Relaxed structures: Pd2Ge

In Pd2Ge, one Ge atom in 9 (site 2 of 2) was replaced by Ag or Pt. All runs used one cell of 27 atoms, in which the atoms and the lattice relaxed.

Pd2Ge (P31m), relaxed in HSE03:
{"group": "P31m", "cell": {"a": 6.682, "c": 3.483}, "sites": [["Ge", "1a", 0, 0, 0.9998], ["Ge", "2b", "1/3", "2/3", 0.5007], ["Pd", "3c", 0, 0.3935, 0.9997], ["Pd", "3c", 0, 0.733, 0.4999]]}

Ag substituting for Ge (site 2 of 2) in Pd2Ge (P31m), 1 in 9, relaxed in r2SCAN:
{"group": "R3", "cell": {"a": 11.64, "c": 10.507}, "sites": [["Ag", "3a", 0, 0, 0.8239], ["Ge", "3a", 0, 0, 0.1384], ["Ge", "3a", 0, 0, 0.5228], ["Ge", "9b", 0.0023, 0.338, 0.5033], ["Ge", "9b", 0.0036, 0.6573, 0.0014], ["Pd", "9b", 0.074, 0.5763, 0.508], ["Pd", "9b", 0.0855, 0.5726, 0.8209], ["Pd", "9b", 0.0865, 0.846, 0.5073], ["Pd", "9b", 0.1765, 0.0642, 0.33], ["Pd", "9b", 0.1839, 0.4461, 0.3344], ["Pd", "9b", 0.1944, 0.454, 0.6664]]}

Ag substituting for Ge (site 2 of 2) in Pd2Ge (P31m), 1 in 9, relaxed in PBEsol:
{"group": "R3", "cell": {"a": 11.667, "c": 10.21}, "sites": [["Ag", "3a", 0, 0, 0.489], ["Ge", "3a", 0, 0, 0.1944], ["Ge", "3a", 0, 0, 0.8042], ["Ge", "9b", 0.0004, 0.3366, 0.1697], ["Ge", "9b", 0.005, 0.6578, 0.6678], ["Pd", "9b", 0.0749, 0.5749, 0.1734], ["Pd", "9b", 0.0867, 0.573, 0.4865], ["Pd", "9b", 0.0872, 0.8479, 0.1758], ["Pd", "9b", 0.1774, 0.0644, 0.9975], ["Pd", "9b", 0.1855, 0.4454, 0.0021], ["Pd", "9b", 0.1966, 0.4554, 0.3312]]}

Ag substituting for Ge (site 2 of 2) in Pd2Ge (P31m), 1 in 9, relaxed in HSE06:
{"group": "R3", "cell": {"a": 11.678, "c": 10.367}, "sites": [["Ag", "3a", 0, 0, 0.8214], ["Ge", "3a", 0, 0, 0.1393], ["Ge", "3a", 0, 0, 0.522], ["Ge", "9b", 0.0015, 0.3374, 0.5021], ["Ge", "9b", 0.0053, 0.6586, 0.0016], ["Pd", "9b", 0.0742, 0.5764, 0.5063], ["Pd", "9b", 0.0853, 0.8456, 0.509], ["Pd", "9b", 0.0878, 0.5745, 0.8216], ["Pd", "9b", 0.181, 0.0641, 0.3322], ["Pd", "9b", 0.183, 0.444, 0.3338], ["Pd", "9b", 0.1934, 0.4543, 0.6658]]}

Pt substituting for Ge (site 2 of 2) in Pd2Ge (P31m), 1 in 9, relaxed in r2SCAN:
{"group": "R3", "cell": {"a": 11.611, "c": 10.551}, "sites": [["Ge", "3a", 0, 0, 0.1481], ["Ge", "3a", 0, 0, 0.5755], ["Ge", "9b", 0.0039, 0.6797, 0.3326], ["Ge", "9b", 0.0058, 0.3362, 0.8342], ["Pd", "9b", 0.0773, 0.5791, 0.5], ["Pd", "9b", 0.0809, 0.8484, 0.509], ["Pd", "9b", 0.0865, 0.8454, 0.1554], ["Pd", "9b", 0.1738, 0.4313, 0.335], ["Pd", "9b", 0.1925, 0.0633, 0.3314], ["Pd", "9b", 0.1966, 0.459, 0.6588], ["Pt", "3a", 0, 0, 0.8077]]}

Pt substituting for Ge (site 2 of 2) in Pd2Ge (P31m), 1 in 9, relaxed in PBEsol (doubtful: it relaxed to a cell whose proportions differ from the given one's by over 8%):
{"group": "R3", "cell": {"a": 11.837, "c": 9.863}, "sites": [["Ge", "3a", 0, 0, 0.2143], ["Ge", "3a", 0, 0, 0.8067], ["Ge", "9b", 0.0052, 0.6868, 0.0015], ["Ge", "9b", 0.0081, 0.3389, 0.5019], ["Pd", "9b", 0.0755, 0.5732, 0.1659], ["Pd", "9b", 0.0858, 0.8498, 0.1877], ["Pd", "9b", 0.0897, 0.8505, 0.8175], ["Pd", "9b", 0.1795, 0.4326, 0.0041], ["Pd", "9b", 0.1805, 0.0639, 0.0052], ["Pd", "9b", 0.2025, 0.0725, 0.6537], ["Pt", "3a", 0, 0, 0.4666]]}

Pt substituting for Ge (site 2 of 2) in Pd2Ge (P31m), 1 in 9, relaxed in HSE06:
{"group": "R3", "cell": {"a": 11.719, "c": 10.26}, "sites": [["Ge", "3a", 0, 0, 0.1403], ["Ge", "3a", 0, 0, 0.5641], ["Ge", "9b", 0.0053, 0.6846, 0.3341], ["Ge", "9b", 0.0094, 0.3386, 0.8339], ["Pd", "9b", 0.0771, 0.5792, 0.5004], ["Pd", "9b", 0.0812, 0.847, 0.5151], ["Pd", "9b", 0.0854, 0.8467, 0.1533], ["Pd", "9b", 0.173, 0.4299, 0.3349], ["Pd", "9b", 0.1895, 0.0627, 0.3353], ["Pd", "9b", 0.1951, 0.4589, 0.6576], ["Pt", "3a", 0, 0, 0.8014]]}

Pt substituting for Ge (site 2 of 2) in Pd2Ge (P31m), 1 in 9, relaxed in HSE03:
{"group": "R3", "cell": {"a": 11.715, "c": 10.299}, "sites": [["Ge", "3a", 0, 0, 0.2318], ["Ge", "3a", 0, 0, 0.808], ["Ge", "9b", 0.005, 0.6838, 0.0005], ["Ge", "9b", 0.0089, 0.3382, 0.5007], ["Pd", "9b", 0.0772, 0.5791, 0.1669], ["Pd", "9b", 0.0812, 0.8472, 0.1809], ["Pd", "9b", 0.0856, 0.8465, 0.8204], ["Pd", "9b", 0.1733, 0.4303, 0.0017], ["Pd", "9b", 0.1898, 0.0628, 0.0014], ["Pd", "9b", 0.1955, 0.4591, 0.3245], ["Pt", "3a", 0, 0, 0.4688]]}
